Relaxed structures: InAl2BAs4

In InAl2BAs4, every As atom was replaced by P or Sb. Each began in the structure of InAl2BAs4, and the atoms and the lattice relaxed within its symmetry.

InAl2BAs4 (R3m), relaxed in r2SCAN (our DFT code):
{"group": "R3m", "cell": {"a": 3.95, "c": 39.083}, "sites": [["Al", "3a", 0, 0, 0.2476], ["Al", "3a", 0, 0, 0.4965], ["As", "3a", 0, 0, 0.185], ["As", "3a", 0, 0, 0.4334], ["As", "3a", 0, 0, 0.698], ["As", "3a", 0, 0, 0.936], ["B", "3a", 0, 0, 0.7506], ["In", "3a", 0, 0, 0.0028]]}

InAl2BAs4 (R3m), relaxed in PBEsol (our DFT code):
{"group": "R3m", "cell": {"a": 3.933, "c": 39.054}, "sites": [["Al", "3a", 0, 0, 0.5039], ["Al", "3a", 0, 0, 0.7524], ["As", "3a", 0, 0, 0.0638], ["As", "3a", 0, 0, 0.3017], ["As", "3a", 0, 0, 0.567], ["As", "3a", 0, 0, 0.815], ["B", "3a", 0, 0, 0.2492], ["In", "3a", 0, 0, 0.9972]]}

InAl2BAs4 (R3m), relaxed in LDA (CP2K):
{"group": "R3m", "cell": {"a": 3.908, "c": 38.724}, "sites": [["Al", "3a", 0, 0, 0.5038], ["Al", "3a", 0, 0, 0.7524], ["As", "3a", 0, 0, 0.0639], ["As", "3a", 0, 0, 0.3017], ["As", "3a", 0, 0, 0.5668], ["As", "3a", 0, 0, 0.8151], ["B", "3a", 0, 0, 0.2491], ["In", "3a", 0, 0, 0.9972]]}

InAl2BP4 (R3m), relaxed in r2SCAN (our DFT code):
{"group": "R3m", "cell": {"a": 3.798, "c": 37.674}, "sites": [["Al", "3a", 0, 0, 0.5039], ["Al", "3a", 0, 0, 0.7525], ["B", "3a", 0, 0, 0.2497], ["In", "3a", 0, 0, 0.9969], ["P", "3a", 0, 0, 0.0639], ["P", "3a", 0, 0, 0.3013], ["P", "3a", 0, 0, 0.5667], ["P", "3a", 0, 0, 0.8151]]}

InAl2BP4 (R3m), relaxed in PBEsol (our DFT code):
{"group": "R3m", "cell": {"a": 3.778, "c": 37.615}, "sites": [["Al", "3a", 0, 0, 0.2475], ["Al", "3a", 0, 0, 0.4958], ["B", "3a", 0, 0, 0.7505], ["In", "3a", 0, 0, 0.0031], ["P", "3a", 0, 0, 0.1849], ["P", "3a", 0, 0, 0.4328], ["P", "3a", 0, 0, 0.6989], ["P", "3a", 0, 0, 0.9364]]}

InAl2BSb4 (R3m), relaxed in r2SCAN (our DFT code):
{"group": "R3m", "cell": {"a": 4.282, "c": 42.435}, "sites": [["Al", "3a", 0, 0, 0.5036], ["Al", "3a", 0, 0, 0.7519], ["B", "3a", 0, 0, 0.2494], ["In", "3a", 0, 0, 0.9972], ["Sb", "3a", 0, 0, 0.0634], ["Sb", "3a", 0, 0, 0.303], ["Sb", "3a", 0, 0, 0.5667], ["Sb", "3a", 0, 0, 0.8148]]}

InAl2BSb4 (R3m), relaxed in PBEsol (our DFT code):
{"group": "R3m", "cell": {"a": 4.253, "c": 42.311}, "sites": [["Al", "3a", 0, 0, 0.5039], ["Al", "3a", 0, 0, 0.752], ["B", "3a", 0, 0, 0.2491], ["In", "3a", 0, 0, 0.9973], ["Sb", "3a", 0, 0, 0.0631], ["Sb", "3a", 0, 0, 0.3026], ["Sb", "3a", 0, 0, 0.5671], ["Sb", "3a", 0, 0, 0.8148]]}

InAl2BP4 (R3m), held on the lattice of InAl2BAs4, relaxed in r2SCAN (our DFT code):
{"group": "R3m", "cell": {"a": 3.95, "c": 39.087}, "sites": [["Al", "3a", 0, 0, 0.5037], ["Al", "3a", 0, 0, 0.7522], ["B", "3a", 0, 0, 0.2508], ["In", "3a", 0, 0, 0.996], ["P", "3a", 0, 0, 0.0638], ["P", "3a", 0, 0, 0.3016], ["P", "3a", 0, 0, 0.5667], ["P", "3a", 0, 0, 0.8151]]}

InAl2BP4 (R3m), held on the lattice of InAl2BAs4, relaxed in PBEsol (our DFT code):
{"group": "R3m", "cell": {"a": 3.933, "c": 39.054}, "sites": [["Al", "3a", 0, 0, 0.5039], ["Al", "3a", 0, 0, 0.7522], ["B", "3a", 0, 0, 0.2507], ["In", "3a", 0, 0, 0.996], ["P", "3a", 0, 0, 0.0635], ["P", "3a", 0, 0, 0.3014], ["P", "3a", 0, 0, 0.5671], ["P", "3a", 0, 0, 0.8151]]}

InAl2BP4 (R3m), held on the lattice of InAl2BAs4, relaxed in LDA (CP2K):
{"group": "R3m", "cell": {"a": 3.908, "c": 38.725}, "sites": [["Al", "3a", 0, 0, 0.5039], ["Al", "3a", 0, 0, 0.7521], ["B", "3a", 0, 0, 0.2507], ["In", "3a", 0, 0, 0.996], ["P", "3a", 0, 0, 0.0636], ["P", "3a", 0, 0, 0.3015], ["P", "3a", 0, 0, 0.5671], ["P", "3a", 0, 0, 0.8151]]}
